Relaxed structures: CoPtNi2

The amount of Fe in CoPtNi2 was varied, by putting it in place of one Ni atom in cells of 32, 16 and 8 atoms. In each cell the atoms and the lattice relaxed.

CoPtNi2 (P4/mmm), spin-polarized, relaxed in LDA (VASP):
{"group": "P4/mmm", "cell": {"a": 3.566, "c": 3.578}, "sites": [["Co", "1a", 0, 0, 0], ["Ni", "2e", 0, 0.5, 0.5], ["Pt", "1c", 0.5, 0.5, 0]]}

CoPtNi2 (P4/mmm), spin-polarized, relaxed in MS1 (VASP):
{"group": "P4/mmm", "cell": {"a": 3.616, "c": 3.595}, "sites": [["Co", "1a", 0, 0, 0], ["Ni", "2e", 0, 0.5, 0.5], ["Pt", "1c", 0.5, 0.5, 0]]}

Fe substituting for Ni in CoPtNi2 (P4/mmm), 6.25% Fe, spin-polarized, relaxed in PBEsol (our DFT code):
{"group": "Fmmm", "cell": {"a": 7.214, "b": 14.401, "c": 14.462}, "sites": [["Co", "16k", 0.25, 0.1251, 0.25], ["Co", "16o", 0.2487, 0.125, 0.5], ["Fe", "4b", 0, 0, 0.5], ["Ni", "4a", 0, 0, 0], ["Ni", "8c", 0, 0.25, 0.25], ["Ni", "8h", 0, 0.2489, 0.5], ["Ni", "8i", 0, 0, 0.251], ["Ni", "16m", 0, 0.1249, 0.1252], ["Ni", "16m", 0, 0.1251, 0.3749], ["Pt", "16j", 0.25, 0.25, 0.1251], ["Pt", "16n", 0.249, 0, 0.1252]]}

Fe substituting for Ni in CoPtNi2 (P4/mmm), 12.5% Fe, spin-polarized, relaxed in PBEsol (our DFT code):
{"group": "Immm", "cell": {"a": 7.196, "b": 7.212, "c": 7.255}, "sites": [["Co", "8n", 0.2498, 0.2501, 0.5], ["Fe", "2c", 0, 0, 0.5], ["Ni", "2a", 0, 0, 0], ["Ni", "2b", 0, 0.5, 0.5], ["Ni", "2d", 0, 0.5, 0], ["Ni", "8m", 0.249, 0.5, 0.25], ["Pt", "8l", 0, 0.2505, 0.2497]]}

Fe substituting for Ni in CoPtNi2 (P4/mmm), 25% Fe, spin-polarized, relaxed in PBEsol (our DFT code):
8
Lattice="-3.6428 3.5956 0 -3.6428 -3.5956 0 3.6428 0 3.6052" pbc="T T T"
Pt -1.821 -1.798 0
Co -3.643 0 0
Co 0 0 0
Pt -1.821 1.798 0
Ni 0 -1.798 1.803
Ni -1.821 0 1.803
Ni 1.821 0 1.803
Fe 0 1.798 1.803

Fe substituting for Ni in CoPtNi2 (P4/mmm), 25% Fe, spin-polarized, relaxed in LDA (VASP):
8
Lattice="-3.6007 3.5605 0 -3.6007 -3.5605 0 3.6007 0 3.5739" pbc="T T T"
Pt -1.8 -1.78 0
Co -3.601 0 0
Co 0 0 0
Pt -1.8 1.78 0
Ni 0 -1.78 1.787
Ni -1.8 0 1.787
Ni 1.8 0 1.787
Fe 0 1.78 1.787
